Relaxed structures from a DFT study of Be on Al's site in AlN (P63mc)

They can include metastable forms and reference structures, such as a clean host or a free molecule. Learned potentials proposed many of the starting structures, and made any amorphous part.

A periodic cell (Al31BeN32, charge -1), relaxed in r2SCAN:
64
Lattice="7.7677 2.6908 -4.9791 -1.5535 8.0724 -4.9791 7.7677 2.6908 4.9791" pbc="T T T"
N 4.657 9.859 -8.049
N 7.763 9.862 -8.05
Al 3.101 8.974 -7.46
Al 6.213 8.963 -7.46
N 4.653 6.283 -5.561
N 3.093 8.974 -5.557
N 6.213 8.957 -5.556
N 9.319 8.959 -5.556
N 10.882 11.665 -5.557
N 7.769 6.215 -5.533
Al 4.701 4.482 -4.977
Al 6.237 7.14 -4.977
Al 9.298 7.141 -4.976
Al -0.023 7.215 -4.976
Al 3.1 7.179 -4.971
Al 4.656 9.868 -4.975
Al 7.764 9.87 -4.975
Al 10.874 9.866 -4.973
Al 12.445 12.594 -4.976
Be 7.768 4.488 -4.943
N 1.544 4.48 -3.069
N 4.655 4.487 -3.072
N 7.766 4.486 -3.127
N 10.875 4.49 -3.071
N 3.102 7.178 -3.066
N 6.209 7.177 -3.072
N 9.325 7.181 -3.07
N 12.437 7.174 -3.069
N 4.66 9.875 -3.07
N 7.762 9.877 -3.07
N 10.871 9.867 -3.07
N 13.987 9.858 -3.068
Al 3.106 3.588 -2.484
Al 6.239 3.6 -2.525
Al 9.296 3.602 -2.524
Al 1.545 6.275 -2.481
Al 4.662 6.277 -2.483
Al 7.769 6.25 -2.524
Al 10.878 6.281 -2.481
Al 3.106 8.978 -2.481
Al 6.213 8.968 -2.484
Al 9.313 8.972 -2.481
Al 12.429 8.968 -2.482
Al 0 3.558 -2.439
N 1.497 0.929 -0.555
N 3.112 3.59 -0.583
N 6.217 3.584 -0.605
N 9.324 3.585 -0.604
N 4.663 6.276 -0.579
N 7.771 6.277 -0.604
N 10.883 6.285 -0.577
N 14.033 6.307 -0.556
N 6.213 8.963 -0.583
N 9.309 8.978 -0.577
Al 3.061 1.793 0.002
Al 4.668 4.476 0.005
Al 7.769 4.483 -0.012
Al 10.87 4.485 0.003
Al 6.224 7.172 0.005
Al 9.315 7.177 0.004
N 7.765 4.485 1.878
N 10.863 4.483 1.909
Al 6.238 3.601 2.54
Al 9.295 3.602 2.539

A periodic cell (Al31BeN32, charge +1), relaxed in r2SCAN:
64
Lattice="7.7677 2.6908 -4.9791 -1.5535 8.0724 -4.9791 7.7677 2.6908 4.9791" pbc="T T T"
N 7.752 9.831 -8.084
N 4.635 9.788 -7.905
Al 6.234 8.92 -7.445
N 7.807 6.249 -5.572
N 4.677 6.271 -5.551
N 3.078 8.947 -5.551
N 6.25 8.938 -5.563
N 9.342 8.992 -5.57
N 10.952 11.752 -5.534
Be 7.975 4.601 -5.167
Al 6.252 7.138 -4.988
Al 0.001 7.21 -5.004
Al 3.097 7.162 -4.965
Al 9.315 7.179 -4.985
Al 4.665 9.764 -5.035
Al 7.779 9.875 -4.993
Al 10.887 9.913 -4.965
Al 4.729 4.557 -4.801
Al 12.529 12.582 -4.799
N 6.595 3.805 -4.722
N 7.536 4.352 -3.276
N 1.529 4.483 -3.106
N 10.846 4.492 -3.071
N 9.306 7.141 -3.082
N 3.089 7.201 -3.063
N 6.177 7.189 -3.091
N 12.406 7.184 -3.108
N 4.655 9.848 -3.108
N 10.863 9.838 -3.072
N 13.988 9.836 -3.089
N 7.761 9.873 -3.089
N 4.586 4.506 -2.929
Al 9.297 3.534 -2.597
Al 7.708 6.277 -2.598
Al 0.002 3.579 -2.474
Al 3.043 3.572 -2.474
Al 1.55 6.275 -2.496
Al 4.631 6.32 -2.454
Al 10.88 6.279 -2.47
Al 9.305 8.949 -2.497
Al 3.099 8.994 -2.467
Al 6.211 8.98 -2.486
Al 12.43 8.961 -2.477
Al 10.824 11.609 -2.459
Al 6.092 3.515 -2.411
N 9.331 3.604 -0.677
N 7.785 6.262 -0.683
N 1.547 0.939 -0.589
N 3.087 3.584 -0.587
N 4.663 6.323 -0.575
N 10.979 6.313 -0.561
N 6.219 8.99 -0.584
N 9.318 8.97 -0.6
N 6.212 3.582 -0.457
Al 4.582 4.539 -0.056
Al 7.841 4.519 -0.055
Al 3.09 1.8 0.005
Al 10.9 4.508 -0.008
Al 6.235 7.183 -0.012
Al 9.345 7.182 -0.027
Al 6.22 3.592 1.832
N 7.799 4.496 1.85
N 10.86 4.476 1.89
Al 9.319 3.583 2.511

A periodic cell (Al31BeN32, charge +1, atomic moments summing to 1.5 μB), relaxed in r2SCAN:
64
Lattice="7.7677 2.6908 -4.9791 -1.5535 8.0724 -4.9791 7.7677 2.6908 4.9791" pbc="T T T"
N 4.648 9.867 -8.042
N 7.753 9.867 -8.044
Al 3.086 8.976 -7.452
Al 6.203 8.971 -7.452
N 4.642 6.288 -5.557
N 3.084 8.978 -5.55
N 9.307 8.959 -5.55
N 10.876 11.677 -5.55
N 7.755 6.204 -5.521
N 6.207 8.959 -5.547
Al 4.683 4.499 -4.967
Be 7.781 4.475 -5.006
Al 6.212 7.146 -4.968
Al 9.308 7.144 -4.962
Al -0.023 7.203 -4.966
Al 3.094 7.183 -4.963
Al 4.649 9.868 -4.971
Al 7.758 9.869 -4.967
Al 10.87 9.869 -4.963
Al 12.447 12.584 -4.963
N 1.53 4.485 -3.06
N 4.642 4.494 -3.066
N 7.759 4.49 -3.09
N 10.867 4.496 -3.066
N 3.091 7.184 -3.06
N 6.197 7.186 -3.066
N 9.315 7.186 -3.063
N 12.428 7.18 -3.061
N 4.649 9.886 -3.06
N 7.753 9.886 -3.057
N 10.861 9.874 -3.067
N 13.978 9.864 -3.061
Al -0.016 3.571 -2.453
Al 3.091 3.594 -2.478
Al 6.204 3.601 -2.514
Al 9.305 3.598 -2.513
Al 1.537 6.283 -2.476
Al 4.644 6.287 -2.475
Al 7.751 6.281 -2.514
Al 10.868 6.287 -2.473
Al 3.095 8.981 -2.476
Al 6.2 8.98 -2.479
Al 9.305 8.983 -2.473
Al 12.412 8.978 -2.476
N 3.103 3.592 -0.577
N 6.212 3.59 -0.595
N 9.317 3.59 -0.593
N 4.654 6.282 -0.572
N 7.764 6.278 -0.594
N 10.879 6.289 -0.568
N 6.208 8.969 -0.577
N 9.302 8.984 -0.571
N 1.475 0.942 -0.537
N 14.039 6.326 -0.542
Al 3.071 1.798 0.013
Al 4.66 4.484 0.011
Al 7.766 4.485 -0.008
Al 10.866 4.491 0.013
Al 6.213 7.175 0.011
Al 9.314 7.184 0.008
N 7.756 4.491 1.89
N 10.851 4.488 1.922
Al 6.22 3.61 2.527
Al 9.285 3.609 2.533

A periodic cell (Al31BeN32, atomic moments summing to 0.7 μB), relaxed in r2SCAN:
64
Lattice="7.7677 2.6908 -4.9791 -1.5535 8.0724 -4.9791 7.7677 2.6908 4.9791" pbc="T T T"
N 4.658 9.856 -8.049
N 7.764 9.86 -8.05
Al 3.101 8.967 -7.461
Al 6.215 8.963 -7.462
N 4.651 6.283 -5.565
N 3.095 8.974 -5.558
N 6.212 8.957 -5.555
N 9.316 8.961 -5.558
N 10.879 11.668 -5.558
N 7.767 6.21 -5.519
Al 4.691 4.492 -4.978
Be 7.758 4.488 -5.042
Al 6.222 7.145 -4.978
Al 9.309 7.149 -4.977
Al -0.021 7.2 -4.977
Al 3.099 7.179 -4.972
Al 4.655 9.866 -4.977
Al 7.763 9.866 -4.977
Al 10.872 9.867 -4.974
Al 12.444 12.58 -4.977
N 1.542 4.478 -3.065
N 4.654 4.488 -3.073
N 7.767 4.485 -3.073
N 10.877 4.49 -3.071
N 3.102 7.178 -3.068
N 6.207 7.179 -3.073
N 9.328 7.182 -3.07
N 12.44 7.171 -3.065
N 4.661 9.879 -3.064
N 7.764 9.879 -3.064
N 10.874 9.867 -3.073
N 13.991 9.857 -3.064
Al 3.106 3.588 -2.485
Al 6.211 3.584 -2.526
Al 9.323 3.586 -2.522
Al 1.549 6.275 -2.482
Al 4.657 6.28 -2.485
Al 7.769 6.282 -2.526
Al 10.88 6.28 -2.482
Al 3.107 8.974 -2.482
Al 6.213 8.969 -2.486
Al 9.32 8.974 -2.482
Al 12.427 8.969 -2.485
Al 0 3.564 -2.449
N 3.113 3.591 -0.583
N 6.222 3.589 -0.599
N 9.317 3.589 -0.597
N 4.662 6.277 -0.58
N 7.769 6.269 -0.599
N 10.884 6.285 -0.576
N 6.213 8.961 -0.584
N 9.31 8.976 -0.579
N 1.494 0.93 -0.539
N 14.041 6.312 -0.54
Al 3.074 1.798 0.003
Al 4.663 4.482 0.003
Al 7.768 4.483 -0.003
Al 10.872 4.487 0.002
Al 6.217 7.173 0.003
Al 9.318 7.179 0.002
N 7.767 4.484 1.896
N 10.862 4.481 1.915
Al 6.234 3.599 2.53
Al 9.3 3.599 2.53

A periodic cell (Al77BeN78, charge -1), relaxed in r2SCAN:
156
Lattice="10.8748 2.6908 4.9791 6.2141 5.3816 -9.9581 -1.5535 8.0724 9.9581" pbc="T T T"
Al 7.742 6.293 -7.501
N 4.66 6.277 -5.573
N 7.767 6.278 -5.575
N 10.877 6.28 -5.563
Al 4.657 4.488 -4.98
Al 7.766 4.489 -4.983
Al 6.213 7.175 -4.989
Al 9.316 7.174 -4.982
Al 12.436 7.18 -4.975
N 4.659 4.484 -3.076
N 7.768 4.484 -3.078
N 6.215 7.175 -3.078
N 9.322 7.176 -3.078
N 12.428 7.176 -3.075
N 15.533 7.17 -3.068
N 7.766 9.869 -3.073
N 10.874 9.868 -3.07
N 13.977 9.869 -3.066
Al 3.102 3.585 -2.477
Al 6.213 3.589 -2.484
Al 4.661 6.278 -2.487
Al 7.769 6.279 -2.487
Al 10.876 6.278 -2.488
Al 13.984 6.28 -2.485
Al 6.213 8.969 -2.487
Al 9.32 8.97 -2.485
Al 12.433 8.971 -2.484
Al 15.559 8.983 -2.52
N 1.507 0.923 -0.554
N 3.111 3.59 -0.581
N 6.216 3.588 -0.582
N 4.661 6.278 -0.585
N 7.769 6.278 -0.585
N 10.873 6.279 -0.592
N 13.978 6.276 -0.583
N 6.213 8.967 -0.585
N 9.319 8.97 -0.582
N 12.425 8.967 -0.582
N 4.659 11.654 -0.582
N 7.758 11.665 -0.577
N 10.871 11.662 -0.58
N 13.979 11.66 -0.581
Al 3.061 1.791 0.007
Al 4.657 4.482 0.007
Al 7.772 4.483 0.013
Al 10.873 4.484 0.007
Al 3.101 7.168 0.004
Al 6.215 7.173 0.005
Al 9.326 7.172 0.013
Al 12.423 7.171 0.013
Al 4.659 9.869 0.005
Al 7.763 9.871 0.007
Al 10.874 9.866 0.008
Al 13.985 9.862 0
Al 6.192 12.596 0.007
Al 9.312 12.561 0.008
Al 12.428 12.559 0.009
N -0.002 1.794 1.868
N 3.111 1.797 1.912
N 1.558 4.487 1.911
N 4.665 4.486 1.908
N 7.775 4.484 1.91
N 10.874 4.484 1.887
N 3.107 7.175 1.906
N 6.214 7.175 1.906
N 9.325 7.17 1.911
N 12.421 7.168 1.91
N 4.658 9.862 1.907
N 7.767 9.863 1.909
N 10.873 9.864 1.909
N 13.979 9.863 1.905
N 6.212 12.551 1.912
N 9.32 12.558 1.909
N 12.427 12.559 1.909
N 15.534 12.557 1.905
Al 3.106 3.588 2.493
Al 6.223 3.592 2.503
Al 9.345 3.602 2.546
Al 10.873 6.249 2.547
Al 1.551 6.273 2.495
Al 4.661 6.278 2.498
Al 7.772 6.276 2.505
Al 3.104 8.968 2.497
Al 6.212 8.968 2.498
Al 9.321 8.96 2.502
Al 12.425 8.959 2.499
Al 4.658 11.662 2.492
Al 7.762 11.662 2.493
Al 10.873 11.659 2.495
Al 13.981 11.658 2.494
Al 9.318 14.356 2.493
Al 12.434 14.359 2.5
N -0.001 3.587 4.386
N 3.11 3.59 4.397
N 6.224 3.593 4.401
N 9.365 3.613 4.424
N 10.874 6.225 4.425
N 1.552 6.281 4.398
N 4.659 6.279 4.399
N 7.762 6.281 4.399
N 3.103 8.97 4.398
N 6.212 8.969 4.398
N 9.322 8.957 4.399
N 12.425 8.957 4.398
N 4.659 11.658 4.396
N 7.768 11.657 4.395
N 10.876 11.658 4.395
N 13.98 11.656 4.395
N 12.436 14.358 4.398
Al 1.548 4.484 4.979
Al 4.668 4.483 4.986
Al 7.812 4.482 4.987
Be 10.875 4.487 5.02
Al 9.345 7.137 4.987
Al 12.403 7.137 4.985
Al 3.105 7.176 4.988
Al 6.218 7.173 4.988
Al 1.545 9.865 4.993
Al 4.658 9.866 4.987
Al 7.772 9.859 4.984
Al 10.874 9.857 4.984
Al 9.322 12.557 4.981
Al 12.431 12.564 4.982
Al 14.001 15.288 4.985
N -0.004 7.183 6.891
N 3.103 7.177 6.888
N 6.21 7.177 6.889
N 9.315 7.178 6.892
N 1.544 9.864 6.89
N 4.657 9.866 6.887
N 7.765 9.866 6.884
N 10.874 9.865 6.884
N 9.321 12.556 6.879
N 12.427 12.555 6.882
Al 10.874 6.25 7.439
Al 1.544 6.285 7.481
Al 4.657 6.28 7.478
Al 7.769 6.277 7.474
Al -0.026 8.983 7.527
Al 3.096 8.973 7.482
Al 6.212 8.97 7.478
Al 9.32 8.964 7.474
Al 7.768 11.66 7.471
Al 10.874 11.659 7.472
N 3.096 8.973 9.381
N 6.212 8.971 9.378
N 9.32 8.972 9.376
N 7.765 11.661 9.366
N 10.873 11.659 9.367
Al 9.325 7.175 9.958
Al 4.652 9.866 9.967
Al 7.768 9.872 9.972
Al 10.872 9.872 9.972
N 4.662 9.869 11.867
N 7.769 9.874 11.868
Al 9.319 8.973 12.46

A periodic cell (Al31BeN32, charge -1), relaxed in HSE06:
64
Lattice="7.7677 2.6908 -4.9791 -1.5535 8.0724 -4.9791 7.7677 2.6908 4.9791" pbc="T T T"
N 4.657 9.859 -8.049
N 7.763 9.862 -8.05
Al 3.101 8.974 -7.46
Al 6.213 8.963 -7.46
N 4.653 6.283 -5.561
N 3.093 8.974 -5.557
N 6.213 8.957 -5.556
N 9.319 8.959 -5.556
N 10.882 11.665 -5.557
N 7.769 6.215 -5.533
Al 4.701 4.482 -4.977
Al 6.237 7.14 -4.977
Al 9.298 7.141 -4.976
Al -0.023 7.215 -4.976
Al 3.1 7.179 -4.971
Al 4.656 9.868 -4.975
Al 7.764 9.87 -4.975
Al 10.874 9.866 -4.973
Al 12.445 12.594 -4.976
Be 7.768 4.488 -4.943
N 1.544 4.48 -3.069
N 4.655 4.487 -3.072
N 7.766 4.486 -3.127
N 10.875 4.49 -3.071
N 3.102 7.178 -3.066
N 6.209 7.177 -3.072
N 9.325 7.181 -3.07
N 12.437 7.174 -3.069
N 4.66 9.875 -3.07
N 7.762 9.877 -3.07
N 10.871 9.867 -3.07
N 13.987 9.858 -3.068
Al 3.106 3.588 -2.484
Al 6.239 3.6 -2.525
Al 9.296 3.602 -2.524
Al 1.545 6.275 -2.481
Al 4.662 6.277 -2.483
Al 7.769 6.25 -2.524
Al 10.878 6.281 -2.481
Al 3.106 8.978 -2.481
Al 6.213 8.968 -2.484
Al 9.313 8.972 -2.481
Al 12.429 8.968 -2.482
Al 0 3.558 -2.439
N 1.497 0.929 -0.555
N 3.112 3.59 -0.583
N 6.217 3.584 -0.605
N 9.324 3.585 -0.604
N 4.663 6.276 -0.579
N 7.771 6.277 -0.604
N 10.883 6.285 -0.577
N 14.033 6.307 -0.556
N 6.213 8.963 -0.583
N 9.309 8.978 -0.577
Al 3.061 1.793 0.002
Al 4.668 4.476 0.005
Al 7.769 4.483 -0.012
Al 10.87 4.485 0.003
Al 6.224 7.172 0.005
Al 9.315 7.177 0.004
N 7.765 4.485 1.878
N 10.863 4.483 1.909
Al 6.238 3.601 2.54
Al 9.295 3.602 2.539

A periodic cell (Al31BeN32, net moment 1 μB), relaxed in HSE06:
64
Lattice="7.7677 2.6908 -4.9791 -1.5535 8.0724 -4.9791 7.7677 2.6908 4.9791" pbc="T T T"
N 4.665 9.857 -8.044
N 7.763 9.863 -8.049
Al 3.099 8.971 -7.46
Al 6.223 8.954 -7.453
N 4.654 6.285 -5.564
N 6.222 8.947 -5.556
N 3.095 8.971 -5.563
N 9.319 8.964 -5.558
N 10.869 11.656 -5.562
N 7.782 6.202 -5.527
Al 6.236 7.138 -4.968
Al -0.025 7.217 -4.967
Al 3.097 7.183 -4.972
Al 9.315 7.167 -4.972
Al 4.662 9.857 -4.997
Al 7.764 9.865 -4.968
Al 10.872 9.855 -4.969
Al 4.609 4.523 -4.946
Al 12.441 12.493 -4.944
Be 8.088 4.666 -4.829
N 7.778 4.492 -3.153
N 1.545 4.48 -3.069
N 4.657 4.491 -3.066
N 10.877 4.488 -3.072
N 3.099 7.176 -3.07
N 6.209 7.175 -3.07
N 9.323 7.186 -3.071
N 12.423 7.183 -3.09
N 4.66 9.857 -3.094
N 7.761 9.885 -3.061
N 10.868 9.868 -3.071
N 13.993 9.851 -3.063
Al 3.102 3.584 -2.483
Al 6.24 3.599 -2.525
Al 9.31 3.59 -2.509
Al 1.544 6.275 -2.482
Al 4.658 6.287 -2.479
Al 7.766 6.269 -2.513
Al 10.873 6.282 -2.491
Al 3.106 8.972 -2.489
Al 6.216 8.966 -2.489
Al 9.31 8.976 -2.476
Al 12.426 8.973 -2.487
Al 0.006 3.557 -2.445
N 13.79 6.167 -0.661
N 3.109 3.595 -0.587
N 6.227 3.586 -0.61
N 9.323 3.58 -0.601
N 4.663 6.279 -0.58
N 7.768 6.274 -0.605
N 10.862 6.283 -0.586
N 6.22 8.958 -0.585
N 9.303 8.985 -0.573
N 1.499 0.951 -0.545
Al 3.096 1.803 0.005
Al 4.666 4.479 -0.013
Al 7.777 4.485 -0.014
Al 10.862 4.485 0.006
Al 6.225 7.164 0.009
Al 9.301 7.183 0.007
N 7.76 4.481 1.883
N 10.864 4.482 1.908
Al 6.215 3.587 2.423
Al 9.297 3.608 2.535

A periodic cell (Al31BeN32, charge +1), relaxed in HSE06:
64
Lattice="7.7677 2.6908 -4.9791 -1.5535 8.0724 -4.9791 7.7677 2.6908 4.9791" pbc="T T T"
N 7.753 9.837 -8.083
N 4.637 9.789 -7.909
Al 6.236 8.922 -7.44
N 7.808 6.249 -5.571
N 3.076 8.943 -5.554
N 6.253 8.936 -5.559
N 9.341 8.994 -5.57
N 4.678 6.264 -5.547
N 10.953 11.75 -5.537
Be 7.978 4.601 -5.165
Al 6.252 7.135 -4.988
Al 3.098 7.16 -4.966
Al 9.317 7.18 -4.988
Al 4.663 9.757 -5.038
Al 7.78 9.877 -4.99
Al 10.884 9.913 -4.966
Al 4.731 4.548 -4.805
Al 12.525 12.586 -4.802
N 6.601 3.808 -4.712
N 7.534 4.351 -3.273
N 1.528 4.482 -3.109
N 10.846 4.491 -3.074
N 9.303 7.145 -3.084
N 3.088 7.197 -3.064
N 6.181 7.186 -3.089
N 12.404 7.185 -3.112
N 4.653 9.85 -3.112
N 10.865 9.838 -3.073
N 13.986 9.839 -3.086
N 7.757 9.873 -3.085
N 4.588 4.505 -2.933
Al 9.296 3.54 -2.593
Al 7.713 6.273 -2.595
Al 0.001 3.581 -2.473
Al 3.042 3.573 -2.476
Al 1.548 6.272 -2.496
Al 4.631 6.319 -2.454
Al 10.878 6.278 -2.473
Al 3.099 8.993 -2.469
Al 6.207 8.981 -2.485
Al 9.305 8.953 -2.498
Al 12.429 8.961 -2.475
Al 10.823 11.609 -2.462
Al 6.094 3.516 -2.405
N 9.333 3.602 -0.677
N 7.785 6.264 -0.683
N 1.548 0.938 -0.589
N 3.088 3.586 -0.59
N 4.665 6.329 -0.574
N 10.979 6.312 -0.564
N 6.214 8.99 -0.581
N 9.317 8.969 -0.6
N 6.211 3.579 -0.445
Al 4.579 4.543 -0.061
Al 7.844 4.521 -0.059
Al 3.091 1.802 0.001
Al 10.902 4.508 -0.011
Al 6.238 7.181 -0.009
Al 9.346 7.181 -0.029
Al 7.767 9.899 -0.026
Al 6.217 3.594 1.839
N 7.796 4.497 1.847
N 10.861 4.477 1.887
Al 9.319 3.586 2.51

A periodic cell (Al31BeN32, net moment 1 μB), relaxed in HSE06:
64
Lattice="7.7677 2.6908 -4.9791 -1.5535 8.0724 -4.9791 7.7677 2.6908 4.9791" pbc="T T T"
N 4.658 9.862 -8.051
N 7.766 9.862 -8.05
Al 3.103 8.965 -7.463
Al 6.213 8.966 -7.456
N 7.766 6.188 -5.553
N 4.656 6.28 -5.558
N 3.08 8.969 -5.561
N 6.217 8.954 -5.555
N 9.315 8.95 -5.561
N 10.887 11.674 -5.561
Be 7.77 4.484 -5.395
Al 4.704 4.487 -4.979
Al 6.232 7.135 -4.98
Al 9.299 7.135 -4.977
Al -0.028 7.215 -4.977
Al 3.102 7.177 -4.968
Al 4.648 9.848 -4.971
Al 7.769 9.854 -4.965
Al 10.869 9.869 -4.976
Al 12.451 12.596 -4.978
N 1.549 4.482 -3.07
N 4.656 4.485 -3.074
N 10.877 4.486 -3.07
N 3.108 7.174 -3.065
N 6.212 7.18 -3.075
N 9.322 7.18 -3.071
N 12.429 7.177 -3.067
N 4.66 9.871 -3.072
N 7.764 9.87 -3.066
N 10.873 9.867 -3.075
N 13.98 9.865 -3.068
N 7.765 4.485 -2.826
Al -0.003 3.581 -2.478
Al 3.103 3.589 -2.484
Al 6.167 3.56 -2.467
Al 9.367 3.56 -2.468
Al 1.553 6.272 -2.483
Al 4.664 6.277 -2.478
Al 7.767 6.331 -2.467
Al 10.876 6.28 -2.478
Al 3.113 8.972 -2.484
Al 6.209 8.972 -2.482
Al 9.323 8.975 -2.484
Al 12.424 8.971 -2.477
N 1.476 0.942 -0.574
N 3.106 3.589 -0.585
N 6.21 3.577 -0.572
N 9.331 3.582 -0.572
N 4.66 6.277 -0.577
N 7.774 6.288 -0.572
N 10.889 6.283 -0.577
N 14.058 6.324 -0.574
N 6.212 8.968 -0.583
N 9.307 8.99 -0.582
Al 3.059 1.799 0.003
Al 4.653 4.482 0.013
Al 7.767 4.485 -0.002
Al 10.885 4.49 0.015
Al 6.21 7.181 0.012
Al 9.331 7.193 0.009
N 7.764 4.486 1.892
N 10.868 4.483 1.914
Al 6.218 3.592 2.501
Al 9.311 3.592 2.503

A periodic cell (Al31BeN32, charge -1), relaxed in DD-RSH-CAM:
64
Lattice="7.7677 2.6908 -4.9791 -1.5535 8.0724 -4.9791 7.7677 2.6908 4.9791" pbc="T T T"
N 7.763 9.863 -8.05
N 4.659 9.86 -8.049
Al 3.103 8.974 -7.461
Al 6.214 8.964 -7.461
N 4.653 6.282 -5.563
N 3.095 8.973 -5.558
N 6.213 8.959 -5.558
N 9.319 8.961 -5.559
N 10.88 11.664 -5.558
N 7.768 6.226 -5.537
Al 4.699 4.482 -4.976
Al 6.234 7.141 -4.976
Al 9.299 7.143 -4.975
Al -0.023 7.214 -4.976
Al 3.101 7.178 -4.972
Al 4.656 9.869 -4.975
Al 7.764 9.869 -4.975
Al 10.874 9.866 -4.973
Al 12.445 12.592 -4.975
Be 7.768 4.488 -4.943
N 1.547 4.48 -3.069
N 4.656 4.488 -3.072
N 7.766 4.486 -3.118
N 10.875 4.489 -3.071
N 3.102 7.177 -3.067
N 6.209 7.177 -3.072
N 9.325 7.18 -3.07
N 12.436 7.174 -3.069
N 4.66 9.873 -3.069
N 7.764 9.874 -3.07
N 10.872 9.868 -3.071
N 13.985 9.859 -3.069
Al 3.108 3.589 -2.484
Al 6.238 3.6 -2.522
Al 9.297 3.601 -2.521
Al 1.545 6.275 -2.482
Al 4.662 6.277 -2.485
Al 7.768 6.251 -2.521
Al 10.879 6.281 -2.482
Al 3.105 8.977 -2.482
Al 6.213 8.968 -2.484
Al 9.315 8.97 -2.482
Al 12.429 8.968 -2.482
Al 0 3.56 -2.441
N 1.507 0.925 -0.559
N 3.11 3.59 -0.585
N 6.216 3.586 -0.601
N 9.322 3.586 -0.6
N 4.663 6.277 -0.581
N 7.77 6.277 -0.6
N 10.882 6.283 -0.579
N 14.025 6.303 -0.559
N 6.213 8.964 -0.584
N 9.311 8.977 -0.579
Al 3.063 1.794 0.004
Al 4.665 4.477 0.005
Al 7.768 4.484 -0.006
Al 10.87 4.485 0.004
Al 6.223 7.174 0.005
Al 9.316 7.177 0.004
N 7.767 4.485 1.883
N 10.865 4.483 1.909
Al 6.238 3.6 2.539
Al 9.297 3.601 2.538

A periodic cell (Al31BeN32, net moment 1 μB), relaxed in DD-RSH-CAM:
64
Lattice="7.7677 2.6908 -4.9791 -1.5535 8.0724 -4.9791 7.7677 2.6908 4.9791" pbc="T T T"
N 4.665 9.858 -8.046
N 7.764 9.865 -8.049
Al 3.096 8.971 -7.464
Al 6.226 8.957 -7.453
N 4.653 6.282 -5.565
N 6.228 8.944 -5.558
N 3.102 8.972 -5.569
N 9.313 8.965 -5.562
N 10.865 11.648 -5.564
N 7.791 6.211 -5.522
Al 6.237 7.135 -4.967
Al -0.022 7.217 -4.966
Al 3.097 7.185 -4.973
Al 9.323 7.173 -4.97
Al 4.669 9.853 -5
Al 7.765 9.87 -4.967
Al 10.865 9.851 -4.97
Al 4.593 4.522 -4.948
Al 12.431 12.482 -4.944
Be 8.116 4.682 -4.815
N 1.542 4.478 -3.066
N 4.659 4.491 -3.071
N 7.787 4.495 -3.143
N 10.879 4.492 -3.072
N 3.102 7.175 -3.073
N 6.211 7.177 -3.071
N 9.321 7.186 -3.07
N 12.42 7.179 -3.1
N 4.658 9.855 -3.099
N 7.761 9.881 -3.059
N 10.873 9.868 -3.072
N 13.99 9.854 -3.062
Al 3.103 3.588 -2.482
Al 6.243 3.601 -2.526
Al 9.317 3.59 -2.504
Al 1.547 6.275 -2.485
Al 4.661 6.287 -2.48
Al 7.767 6.272 -2.506
Al 10.872 6.285 -2.487
Al 3.105 8.97 -2.49
Al 6.213 8.968 -2.488
Al 9.315 8.977 -2.477
Al 12.427 8.966 -2.489
Al 0.002 3.557 -2.441
N 13.758 6.149 -0.675
N 3.113 3.591 -0.587
N 6.224 3.584 -0.609
N 9.32 3.586 -0.597
N 4.662 6.286 -0.583
N 7.766 6.272 -0.598
N 10.851 6.283 -0.582
N 6.216 8.962 -0.582
N 9.306 8.986 -0.576
N 1.509 0.951 -0.544
Al 3.105 1.8 0.006
Al 4.664 4.486 -0.021
Al 7.773 4.483 -0.008
Al 10.864 4.484 0.007
Al 6.226 7.165 0.01
Al 9.294 7.186 0.009
N 7.758 4.479 1.89
N 10.862 4.487 1.91
Al 6.208 3.583 2.409
Al 9.298 3.604 2.536

A periodic cell (Al31BeN32, charge +1), relaxed in DD-RSH-CAM:
64
Lattice="7.7677 2.6908 -4.9791 -1.5535 8.0724 -4.9791 7.7677 2.6908 4.9791" pbc="T T T"
N 7.754 9.837 -8.083
N 4.637 9.789 -7.908
Al 6.236 8.923 -7.439
N 7.808 6.249 -5.572
N 3.076 8.943 -5.555
N 6.252 8.935 -5.559
N 9.339 8.993 -5.57
N 4.679 6.264 -5.547
N 10.953 11.748 -5.537
Be 7.976 4.6 -5.162
Al 6.252 7.136 -4.987
Al 3.098 7.161 -4.966
Al 9.317 7.178 -4.988
Al 4.663 9.757 -5.041
Al 7.779 9.875 -4.989
Al 10.884 9.91 -4.965
Al 4.727 4.552 -4.8
Al 12.526 12.581 -4.798
N 6.601 3.807 -4.709
N 7.533 4.351 -3.266
N 1.529 4.481 -3.107
N 10.847 4.49 -3.075
N 9.304 7.146 -3.084
N 3.089 7.197 -3.063
N 6.181 7.187 -3.088
N 12.405 7.184 -3.117
N 10.865 9.839 -3.072
N 13.986 9.84 -3.085
N 4.654 9.852 -3.116
N 7.757 9.873 -3.084
N 4.588 4.505 -2.933
Al 9.3 3.537 -2.59
Al 7.712 6.279 -2.591
Al 0.001 3.58 -2.475
Al 3.043 3.574 -2.476
Al 1.549 6.272 -2.495
Al 4.631 6.318 -2.453
Al 10.878 6.278 -2.475
Al 3.102 8.993 -2.471
Al 6.206 8.982 -2.485
Al 9.306 8.954 -2.497
Al 12.43 8.96 -2.476
Al 10.825 11.61 -2.462
Al 6.094 3.516 -2.409
N 9.334 3.602 -0.674
N 7.784 6.265 -0.679
N 1.549 0.938 -0.591
N 3.087 3.586 -0.59
N 4.664 6.328 -0.575
N 10.977 6.312 -0.565
N 6.215 8.99 -0.58
N 9.318 8.97 -0.6
N 6.211 3.579 -0.448
Al 4.578 4.542 -0.063
Al 7.844 4.52 -0.062
Al 3.091 1.802 0
Al 10.904 4.509 -0.01
Al 6.236 7.181 -0.007
Al 9.345 7.183 -0.027
Al 7.767 9.9 -0.024
Al 6.217 3.594 1.828
N 7.795 4.497 1.842
N 10.861 4.477 1.888
Al 9.318 3.587 2.508
